Relaxed structures from a DFT study of Ni on In's site in In2O3 (Ia-3); S6-symmetric In site

They can include metastable forms, forms that only their symmetry keeps from distorting, and reference structures, such as a clean host or a free molecule. Many lattices were held, and may come from another functional.

A supercell with the defect (31 In, 1 Ni and 48 O atoms, charge +1), relaxed in r2SCAN:
80
Lattice="0 0 -10.1756 0 10.1756 0 10.1756 0 0" pbc="T T T"
In 7.674 2.156 -10.142
In 2.525 2.872 -10.142
O 8.916 8.924 -9.38
O 3.694 1.358 -9.222
O 6.54 3.737 -9.202
O 1.426 6.478 -9.213
O 9.379 1.26 -8.924
O 1.252 9.379 -8.916
O 0.954 3.694 -8.817
O 8.826 6.132 -8.766
O 6.061 6.541 -8.848
O 4.044 8.766 -8.826
O 6.478 0.963 -8.75
O 3.736 4.12 -8.745
In 5.107 2.558 -7.97
In 0.034 7.675 -8.02
In 2.872 0.034 -7.651
In 8.02 10.142 -7.675
In 2.206 5.107 -7.618
In 7.295 5.109 -7.637
In 0.034 2.525 -7.304
In 5.067 7.637 -7.295
O 1.358 0.954 -6.482
O 8.848 4.115 -6.541
O 3.743 6.07 -6.507
O 9.213 8.75 -6.478
O 6.439 9.202 -6.54
O 4.12 1.431 -6.44
O 6.07 3.669 -6.432
O 0.974 6.54 -6.438
O 8.766 1.349 -6.132
O 1.431 3.736 -6.056
O 6.506 6.432 -6.07
O 3.635 8.848 -6.061
In 0 0 -5.088
In 5.088 0 -5.088
In 2.558 2.205 -5.068
In 7.637 2.88 -5.109
In 0 5.088 -5.088
In 5.088 5.088 -5.088
In 2.539 7.295 -5.067
In 7.618 7.97 -5.108
O 6.541 1.328 -4.115
O 3.669 3.743 -4.106
O 8.745 6.44 -4.12
O 1.41 8.826 -4.044
O 0.963 1.426 -3.698
O 9.202 3.636 -3.737
O 6.433 4.106 -3.669
O 4.106 6.506 -3.743
O 6.056 8.744 -3.736
O 8.818 9.222 -3.694
O 3.737 0.973 -3.636
O 1.328 6.061 -3.635
In 5.109 2.538 -2.88
In 10.142 7.651 -2.872
In 7.97 5.068 -2.558
In 2.156 0.034 -2.501
In 2.88 5.067 -2.538
In 7.304 10.142 -2.525
In 10.142 2.501 -2.155
In 5.068 7.618 -2.206
O 1.349 4.044 -1.41
O 6.44 6.056 -1.431
O 9.222 6.481 -1.358
O 3.698 9.213 -1.426
O 8.924 0.796 -1.26
O 6.132 1.41 -1.349
O 4.115 3.635 -1.328
O 0.796 8.916 -1.252
O 8.75 3.698 -0.963
O 3.636 6.438 -0.974
O 6.481 8.817 -0.954
O 1.26 1.252 -0.796
Ni 0 0 0
In 5.088 0 0
In 0 5.088 0
In 5.088 5.088 0
In 7.651 7.304 -0.034
In 2.501 8.02 -0.034

A supercell with the defect (63 In, 1 Ni and 96 O atoms, charge +1), relaxed in r2SCAN:
160
Lattice="-10.1756 -10.1756 0 -10.1756 0 -10.1756 0 -10.1756 -10.1756" pbc="T T T"
O -11.432 -11.428 -19.553
O -14.277 -13.818 -19.02
O -16.616 -16.235 -18.921
In -13.056 -15.244 -17.813
In -12.329 -10.214 -17.85
In -15.266 -12.719 -17.464
In -10.144 -7.658 -17.481
O -16.609 -14.284 -16.685
O -11.139 -11.608 -16.659
O -13.903 -11.149 -16.708
O -8.822 -9.223 -16.683
O -16.236 -18.921 -16.616
O -14.284 -16.685 -16.609
O -11.592 -8.833 -16.306
O -18.921 -16.616 -16.236
O -13.841 -13.92 -16.238
In -12.719 -17.464 -15.266
In -15.266 -15.266 -15.266
In -12.724 -12.381 -15.274
In -10.174 -10.181 -15.27
In -7.622 -7.974 -15.254
In -17.813 -13.056 -15.244
O -13.818 -19.02 -14.277
O -16.685 -16.609 -14.284
O -11.602 -13.921 -14.297
O -8.756 -11.525 -14.292
O -13.829 -8.835 -14.306
O -11.149 -16.708 -13.903
O -16.238 -13.841 -13.92
O -14.297 -11.602 -13.92
O -11.525 -11.148 -13.865
O -9.206 -8.755 -13.924
O -11.146 -6.522 -13.929
O -13.92 -16.237 -13.84
O -19.02 -14.277 -13.818
O -8.835 -14.306 -13.83
O -6.422 -9.205 -13.83
In -15.244 -17.813 -13.056
In -10.178 -12.726 -13.064
In -17.464 -15.265 -12.719
In -12.38 -15.274 -12.723
In -13.064 -10.178 -12.726
In -7.975 -10.179 -12.719
In -2.871 -10.207 -12.694
In -12.377 -5.097 -12.73
In -15.274 -12.724 -12.381
In -5.097 -12.73 -12.377
In -10.172 -7.633 -12.376
In -10.214 -17.85 -12.329
O -8.832 -16.306 -11.592
O -13.92 -14.297 -11.602
O -16.659 -11.139 -11.608
O -6.427 -11.145 -11.596
O -11.521 -9.209 -11.607
O -8.826 -6.059 -11.595
O -11.148 -13.865 -11.525
O -9.208 -11.606 -11.52
O -14.293 -8.756 -11.525
O -4.045 -8.76 -11.519
O -6.045 -6.522 -11.516
O -11.129 -3.668 -11.53
O -11.428 -19.552 -11.432
O -19.553 -11.431 -11.428
O -11.608 -16.659 -11.139
O -16.708 -13.903 -11.149
O -6.522 -13.929 -11.146
O -13.865 -11.524 -11.147
O -3.668 -11.53 -11.129
O -8.745 -8.831 -11.143
O -11.596 -6.428 -11.145
In -10.181 -15.27 -10.174
In -12.726 -13.064 -10.178
In -7.633 -12.376 -10.172
In -17.85 -12.329 -10.214
In -15.27 -10.174 -10.181
In -10.176 -10.176 -10.176
In -5.081 -10.177 -10.171
In -12.719 -7.975 -10.179
In -7.625 -7.287 -10.174
In -10.171 -5.081 -10.177
In -5.088 -5.088 -10.176
In -12.694 -2.871 -10.207
In -7.658 -17.481 -10.144
In -2.502 -8.022 -10.137
O -8.755 -13.924 -9.206
O -11.606 -11.52 -9.209
O -16.683 -8.822 -9.222
O -6.486 -8.827 -9.204
O -13.83 -6.422 -9.205
O -3.644 -6.449 -9.202
O -8.743 -3.692 -9.213
O -0.799 -8.92 -8.923
O -8.924 -0.799 -8.919
O -9.222 -16.683 -8.822
O -11.525 -14.293 -8.756
O -14.306 -13.829 -8.835
O -16.306 -11.592 -8.833
O -6.058 -11.595 -8.826
O -13.924 -9.206 -8.755
O -11.143 -8.745 -8.831
O -9.204 -6.486 -8.827
O -11.519 -4.045 -8.759
O -8.831 -11.143 -8.745
O -3.692 -9.212 -8.743
O -6.431 -6.055 -8.75
In -10.179 -12.719 -7.975
In -15.254 -7.622 -7.974
In -5.077 -7.628 -7.971
In -10.138 -2.502 -8.022
In -17.48 -10.144 -7.658
In -7.975 -15.254 -7.622
In -12.377 -10.172 -7.633
In -7.287 -10.174 -7.625
In -7.971 -5.077 -7.628
In -2.887 -5.086 -7.632
In -10.174 -7.625 -7.287
In -5.107 -2.538 -7.295
O -13.929 -11.146 -6.522
O -8.827 -9.204 -6.486
O -1.331 -6.075 -6.534
O -11.516 -6.045 -6.522
O -6.431 -4.114 -6.511
O -9.206 -13.83 -6.422
O -11.145 -11.596 -6.428
O -6.055 -8.75 -6.431
O -4.114 -6.511 -6.431
O -9.202 -3.643 -6.449
O -11.595 -8.826 -6.059
O -8.749 -6.431 -6.055
O -3.667 -3.742 -6.067
O -6.533 -1.332 -6.075
O -6.522 -11.516 -6.045
In -12.73 -12.377 -5.097
In -10.177 -10.171 -5.081
In -5.088 -10.176 -5.088
In -7.628 -7.971 -5.077
In -2.538 -7.295 -5.107
In -10.176 -5.088 -5.088
In -5.085 -5.085 -5.085
In 0 -5.088 -5.088
In -7.632 -2.887 -5.086
In -5.088 0 -5.088
O -6.511 -6.431 -4.114
O -1.431 -3.735 -4.116
O -8.759 -11.519 -4.045
O -11.53 -11.129 -3.668
O -9.212 -8.743 -3.693
O -3.742 -6.067 -3.666
O -6.067 -3.667 -3.742
O -4.115 -1.43 -3.735
O -6.449 -9.202 -3.643
In -10.208 -12.694 -2.871
In -5.086 -7.632 -2.888
In -8.022 -10.137 -2.502
In -7.295 -5.107 -2.538
O -3.735 -4.116 -1.43
O -6.074 -6.534 -1.331
O -8.919 -8.923 -0.799
In -5.088 -5.088 0
Ni 0 0 0

A supercell with the defect (31 In, 1 Ni and 48 O atoms, charge +1), relaxed in HSE06:
80
Lattice="0 0 -10.1514 0 10.1514 0 10.1514 0 0" pbc="T T T"
In 7.655 2.147 -10.122
In 2.519 2.868 -10.115
O 8.898 8.91 -9.36
O 3.687 1.357 -9.198
O 6.524 3.726 -9.178
O 1.42 6.467 -9.19
O 9.361 1.253 -8.91
O 1.241 9.36 -8.898
O 0.953 3.688 -8.794
O 6.048 6.524 -8.826
O 4.032 8.749 -8.803
O 6.467 0.962 -8.731
O 3.727 4.11 -8.724
O 8.803 6.119 -8.749
In 5.096 2.553 -7.952
In 0.029 7.655 -8.004
In 8.004 10.122 -7.655
In 2.868 0.036 -7.632
In 2.199 5.096 -7.599
In 7.277 5.096 -7.619
In 0.036 2.519 -7.284
In 5.055 7.619 -7.277
O 1.357 0.953 -6.464
O 8.826 4.104 -6.524
O 3.734 6.057 -6.49
O 9.19 8.731 -6.467
O 6.425 9.178 -6.524
O 4.11 1.427 -6.425
O 6.057 3.661 -6.417
O 0.973 6.524 -6.425
O 8.749 1.348 -6.119
O 6.49 6.418 -6.057
O 1.427 3.727 -6.042
O 3.628 8.826 -6.048
In 0 0 -5.076
In 5.076 0 -5.076
In 2.553 2.199 -5.055
In 7.619 2.875 -5.096
In 0 5.076 -5.076
In 5.076 5.076 -5.076
In 2.532 7.277 -5.055
In 7.599 7.952 -5.096
O 6.524 1.326 -4.104
O 3.661 3.734 -4.094
O 8.724 6.425 -4.11
O 1.402 8.803 -4.032
O 0.962 1.42 -3.685
O 9.178 3.628 -3.726
O 6.418 4.094 -3.661
O 4.094 6.49 -3.734
O 6.042 8.724 -3.727
O 8.794 9.198 -3.687
O 3.726 0.973 -3.628
O 1.325 6.048 -3.628
In 5.096 2.532 -2.875
In 10.115 7.632 -2.868
In 7.952 5.055 -2.553
In 2.147 0.029 -2.496
In 2.875 5.055 -2.532
In 7.284 10.115 -2.519
In 5.055 7.599 -2.199
In 10.122 2.496 -2.147
O 1.348 4.032 -1.402
O 6.425 6.042 -1.427
O 9.198 6.464 -1.357
O 3.685 9.19 -1.42
O 8.91 0.791 -1.253
O 6.119 1.402 -1.348
O 4.104 3.628 -1.325
O 0.791 8.898 -1.241
O 8.731 3.685 -0.962
O 3.628 6.425 -0.973
O 6.464 8.794 -0.953
O 1.253 1.241 -0.791
Ni 0 0 0
In 5.076 0 0
In 0 5.076 0
In 5.076 5.076 0
In 7.632 7.284 -0.036
In 2.496 8.004 -0.029

A supercell with the defect (31 In, 1 Ni and 48 O atoms, charge +1), relaxed in PBEsol:
80
Lattice="0 0 -10.1698 0 10.1698 0 10.1698 0 0" pbc="T T T"
In 7.672 2.152 -10.134
In 2.523 2.871 -10.137
O 8.916 8.919 -9.373
O 3.692 1.357 -9.215
O 6.534 3.735 -9.196
O 1.426 6.471 -9.207
O 9.373 1.253 -8.919
O 1.25 9.373 -8.917
O 0.954 3.692 -8.813
O 8.822 6.13 -8.762
O 6.059 6.535 -8.842
O 4.04 8.762 -8.822
O 6.471 0.963 -8.744
O 3.733 4.115 -8.741
In 5.104 2.556 -7.967
In 0.036 7.672 -8.018
In 8.018 10.134 -7.672
In 2.871 0.033 -7.647
In 2.203 5.104 -7.614
In 7.289 5.106 -7.633
In 0.033 2.523 -7.299
In 5.064 7.633 -7.289
O 1.357 0.954 -6.478
O 8.842 4.111 -6.535
O 3.741 6.067 -6.501
O 9.207 8.744 -6.471
O 6.435 9.196 -6.534
O 4.115 1.428 -6.436
O 6.067 3.669 -6.429
O 0.974 6.534 -6.435
O 8.762 1.348 -6.13
O 1.428 3.733 -6.054
O 6.501 6.429 -6.067
O 3.635 8.842 -6.059
In 0 0 -5.085
In 5.085 0 -5.085
In 2.556 2.203 -5.066
In 7.633 2.881 -5.106
In 0 5.085 -5.085
In 5.085 5.085 -5.085
In 2.537 7.289 -5.064
In 7.614 7.967 -5.104
O 6.535 1.327 -4.11
O 3.669 3.741 -4.103
O 8.741 6.437 -4.115
O 1.408 8.822 -4.04
O 0.963 1.426 -3.699
O 9.196 3.636 -3.735
O 6.429 4.103 -3.669
O 4.103 6.501 -3.741
O 6.054 8.741 -3.733
O 8.813 9.215 -3.692
O 3.735 0.974 -3.636
O 1.327 6.059 -3.635
In 5.106 2.537 -2.88
In 10.137 7.647 -2.871
In 7.967 5.066 -2.556
In 2.152 0.036 -2.498
In 2.88 5.064 -2.537
In 7.299 10.137 -2.523
In 10.134 2.498 -2.152
In 5.066 7.614 -2.203
O 1.348 4.04 -1.408
O 6.436 6.055 -1.428
O 9.215 6.478 -1.357
O 3.699 9.207 -1.426
O 8.919 0.797 -1.253
O 6.13 1.408 -1.348
O 4.11 3.635 -1.327
O 0.797 8.917 -1.25
O 8.744 3.699 -0.963
O 3.636 6.435 -0.974
O 6.478 8.813 -0.954
O 1.253 1.251 -0.797
Ni 0 0 0
In 5.085 0 0
In 0 5.085 0
In 5.085 5.085 0
In 7.647 7.299 -0.033
In 2.498 8.018 -0.036
